TaAu3Ni (C2/c)

This crystal was modelled from MoPt3Ni (C2/c) by replacing Pt by Au, then replacing Mo by Ta.

The geometry is from r2SCAN (VASP, 450 eV cutoff) under symmetry constraints. Values from PBEsol (VASP) and the machine-learned potential PET-OMat-S follow a separate relaxation.

Computing times, on virtual CPUs of a shared Intel Xeon server
Method | k-points | One run
r2SCAN (VASP) | 7×7×6 | not given
r2SCAN (GPAW) | 7×7×6 | 8.2 min on 8 CPUs
PBEsol (VASP) | 7×7×6 | not given
PET-OMat-S | n/a | under 1 s on 1 CPU
One run is the wall time to compute the 10-atom cell from scratch, at fixed geometry with those k-points, plus any analysis of its bands, orbitals and charges, which differs between methods.

A machine-learned potential finds that this structure, once disturbed, distorts and gains at least 59 meV per atom. The properties listed below are for a state with no moment on Ni. The density of states is a broadened average over interpolated bands, and can be 20% or more from the value at the Fermi level itself.

Property | Method and value
Formation energy (eV/atom) | r2SCAN gives −0.036, PBEsol gives −0.085, PET-OMat-S gives −0.060
Volume per atom (Å³) | r2SCAN gives 16.05, PBEsol gives 15.67, PET-OMat-S gives 16.37
Density of states at E_F (states/eV per atom) | r2SCAN gives 0.43, PBEsol gives 0.45

It has no band gap in r2SCAN, and the states at the Fermi level are mainly Ni d and Ta d.

At 0 K, PET-OMat-S finds it unstable, with imaginary vibration at the zone centre (down to 43i cm⁻¹).

Monoclinic, C2/c (No. 15), with a = 4.885 Å, b = 13.930 Å, c = 4.881 Å, β = 104.9°
Ni 4e (0, 0.6579, 1/4)
Ta 4e (0, 0.1556, 3/4)
Au 4e (0, 0.4463, 1/4), 4e (0, 0.2488, 1/4), 4e (0, 0.0513, 1/4)